Relaxed structures: MgGeN2

Films of MgGeN2 with (11-20) faces were cut to different thicknesses. Each has the bulk's composition, and bare surfaces. Indices refer to the conventional cell of the ordered crystal (R-3m). The in-plane lattice was held at the bulk's, and all atoms relaxed.

The (11-20) surface of MgGeN2 (R-3m), 4.4 Å film, relaxed in PBEsol (GPAW):
12
Lattice="5.2623 0.0013 0 -1.6719 4.8558 0 0 0 15.964" pbc="T T F"
N 1.115 1.161 6.522
Mg -0.836 2.428 6.453
N 2.476 3.696 6.522
Ge 2.631 0.001 6.633
Mg 0 0 7.982
N 3.474 1.274 7.982
Ge 1.795 2.429 7.982
N 0.116 3.584 7.982
Ge 2.631 0.001 9.331
N 1.115 1.161 9.442
N 2.476 3.696 9.442
Mg -0.836 2.428 9.511

The (11-20) surface of MgGeN2 (R-3m), 5.9 Å film, relaxed in PBEsol (GPAW):
16
Lattice="5.2623 0.0013 0 -1.6719 4.8558 0 0 0 17.4461" pbc="T T F"
N 1.061 1.078 6.443
Mg -0.836 2.428 6.375
N 2.529 3.779 6.443
Ge 2.631 0.001 6.782
Ge 1.795 2.429 7.532
Mg 0 0 7.947
N 3.417 1.357 7.854
N 0.173 3.5 7.854
Mg -0.836 2.428 9.499
N 1.009 1.072 9.592
N 2.581 3.785 9.592
Ge 2.631 0.001 9.914
Ge 1.795 2.429 10.664
N 3.365 1.351 11.003
N 0.225 3.506 11.003
Mg 0 0 11.071

The (11-20) surface of MgGeN2 (R-3m), 7.4 Å film, relaxed in PBEsol (GPAW):
20
Lattice="5.2623 0.0013 0 -1.6719 4.8558 0 0 0 18.9281" pbc="T T F"
N 1.084 1.16 6.53
Mg -0.836 2.428 6.452
N 2.506 3.697 6.53
Ge 2.631 0.001 6.688
Mg 0 0 7.921
N 3.455 1.243 7.95
Ge 1.795 2.429 7.872
N 0.136 3.614 7.95
Ge 2.631 0.001 9.464
N 1.083 1.225 9.464
Mg -0.836 2.428 9.464
N 2.507 3.632 9.464
Mg 0 0 11.007
N 3.455 1.243 10.979
N 0.136 3.614 10.979
Ge 1.795 2.429 11.056
Ge 2.631 0.001 12.24
N 1.084 1.16 12.398
N 2.506 3.697 12.398
Mg -0.836 2.428 12.476

The (11-20) surface of MgGeN2 (R-3m), 8.9 Å film, relaxed in PBEsol (GPAW):
24
Lattice="5.2623 0.0013 0 -1.6719 4.8558 0 0 0 20.4101" pbc="T T F"
Mg -0.836 2.428 6.429
N 1.074 1.148 6.506
N 2.516 3.709 6.506
Ge 2.631 0.001 6.71
Ge 1.795 2.429 7.781
Mg 0 0 7.906
N 3.442 1.26 7.921
N 0.148 3.597 7.921
Mg -0.836 2.428 9.447
N 1.042 1.208 9.468
N 2.549 3.649 9.468
Ge 2.631 0.001 9.583
Ge 1.795 2.429 10.827
N 3.385 1.221 10.942
N 0.206 3.636 10.942
Mg 0 0 10.963
N 0.984 1.169 12.489
Mg -0.836 2.428 12.504
N 2.606 3.688 12.489
Ge 2.631 0.001 12.629
Ge 1.795 2.429 13.7
N 3.352 1.281 13.904
N 0.238 3.576 13.904
Mg 0 0 13.981
